Crystal record: LiTi2Ir3 (P4/mmm)

LiTi2Ir3 was modelled from CaTi2Ir3 (P4/mmm) by replacing Ca by La, then replacing La by Li.

Method
r2SCAN: meta-GGA DFT (our DFT code), gave the structure
PBEsol: plane-wave DFT (our DFT code), relaxed for itself
SevenNet-l3i5: machine-learned potential, relaxed for itself
HSE06: hybrid DFT (our DFT code), relaxed for itself

Computing times, on virtual CPUs of a shared AMD EPYC server
Method | k-points | One run
r2SCAN (our DFT code) | 13×13×4 | 41 s on 1 CPU
PBEsol (our DFT code) | 13×13×4 | 27 s on 1 CPU
LAK (VASP) | 13×13×4 | not given
HSE06 (our DFT code) | 11×11×3 | 29 s on 4 CPUs
HISS (our DFT code) | 11×11×3 | 34 s on 4 CPUs
SevenNet-l3i5 | n/a | under 1 s on 1 CPU
One run is the wall time to compute the 6-atom cell from scratch, at fixed geometry with those k-points, plus any analysis of its bands, orbitals and charges, which differs between methods.

The cell's proportions changed by 23% as it relaxed. HSE06 tends to make a metal's bands too wide and its moments too large, so a GGA is often nearer to measurement. The density of states is a broadened average over interpolated bands, and can be 20% or more from the value at the Fermi level itself.

Structure
Tetragonal, P4/mmm (No. 123), with a = 3.082 Å, c = 8.821 Å
Li 1a (0, 0, 0)
Ti 2g (0, 0, 0.316)
Ir 1d (1/2, 1/2, 1/2), 2h (1/2, 1/2, 0.161)

Stability
At 0 K, r2SCAN finds no imaginary vibration at the zone centre.

Properties
Property | Method and value
Formation energy (eV/atom) | r2SCAN gives −0.830, PBEsol gives −0.725, SevenNet-l3i5 gives −0.797, HSE06 gives −0.922
Volume per atom (Å³) | r2SCAN gives 13.96, PBEsol gives 13.71, SevenNet-l3i5 gives 14.38, HSE06 gives 13.81
Bulk modulus (GPa) | PBEsol gives 210, SevenNet-l3i5 gives 233, HSE06 gives 217
Density of states at E_F (states/eV per atom) | r2SCAN gives 0.32, PBEsol gives 0.37
Highest phonon at Γ (cm⁻¹) | r2SCAN gives 544, PBEsol gives 545, SevenNet-l3i5 gives 559, HSE06 gives 561

It has no band gap in r2SCAN, and the states at the Fermi level are mainly Ir d and Ti d.